Sr4Ni3F14 (P-62m)

The starting structure is that of Sr4Zn3F14 (P-62m), with Zn replaced by Ni.

VASP relaxed the atoms and the lattice in PBE+U, with PBE PAW potentials (F, Ni_pv, Sr_sv), a 520 eV cutoff, Gaussian smearing of 0.05 eV, U = 6.2 eV on Ni d and 4×4×3 k-points along the computed cell's own vectors. r2SCAN was run once at that geometry, with no U, from the same starting spins. The spins are collinear and spin–orbit coupling is left out, so no moment has an orbital part. An atom's moment is the part within a sphere round it, so the atoms' moments needn't add up to the cell's. In a test, such moments on V to Ni lay typically 0.2 to 0.4 μB from measured ordered moments. In a test, a search of spin orders like the one below ended with antiparallel spins for three in four known antiferromagnets, and with parallel ones for seven in eight ferromagnets.

Computing times, on virtual CPUs of a shared server
Method | k-points | Work | Runs | Total CPU time
PBE+U (VASP) | 4×4×3 | 1 cell of 21 atoms, relaxed | 4 | 1.7 h
r2SCAN (VASP) | 4×4×3 | 1 cell of 21 atoms, fixed geometry | 1 | 73 min
A total includes any relaxation, mostly from another method's geometry, and further runs for band edges, spin states, other properties or references, whose cells and meshes can differ.

The PBE+U formation energy is against the pure elements, each relaxed by the same method but with no U on Ni. It includes the fitted corrections of Wang et al. (2021) that the Materials Project uses: −0.462 eV for each F and −2.541 eV for each Ni. In a test on known compounds, such values lay typically 0.05 eV per atom from measured enthalpies, and over 0.18 in one case of ten. It doesn't show whether the crystal is stable against other compounds.

The crystal is hexagonal (P-62m). Its 21-atom cell in POSCAR format:
Sr4Ni3F14
1.0
6.8043 0 0
-3.4022 5.8927 0
0 0 7.2593
F Ni Sr
14 3 4
Direct
0.24 0 0
0 0.5995 0.7328
0.4005 0.4005 0.7328
0.6667 0.3333 0
0.3333 0.6667 0
0.5995 0 0.7328
0.76 0.76 0
0.7381 0.7381 0.5
0 0.2619 0.5
0.2619 0 0.5
0.5995 0 0.2672
0 0.5995 0.2672
0.4005 0.4005 0.2672
0 0.24 0
0.5342 0 0
0.4658 0.4658 0
0 0.5342 0
0.3333 0.6667 0.5
0.6667 0.3333 0.5
0 0 0.2622
0 0 0.7378

Spin moments in μB, in the same order of atoms:
PBE+U: 0.03 −0.02 0.02 0.02 0.02 0.02 0.03 0.00 0.00 0.00 0.02 −0.02 0.02 −0.02 1.84 1.84 −1.84 0.00 0.00 0.00 0.00
r2SCAN: 0.05 −0.03 0.03 0.03 0.03 0.03 0.05 0.00 0.00 0.00 0.03 −0.03 0.03 −0.04 1.76 1.76 −1.75 0.00 0.00 0.00 0.00

Net spin moment of the 21-atom cell: PBE+U gives 2.00 μB, r2SCAN gives 2.00 μB
Formation energy: PBE+U gives −3.393 eV/atom
Volume: PBE+U gives 13.86 Å³ per atom

In PBE+U the state given has antiparallel spins that don't cancel, and a gap at the computed k-points. Its spins started with sizes of 3 μB on Ni. The crystal was first relaxed from a start with parallel spins, and one other pattern of signs was then tried at that geometry. That lay 3 meV per atom of Ni below the first state, so it was relaxed in its turn and is the one given. The first had parallel spins, with a net moment of 6.00 μB for this cell. So small a difference leaves the true order open. The relaxation kept the symmetry of the atoms and their starting spins. Any distortions of under 0.02 Å were then averaged out.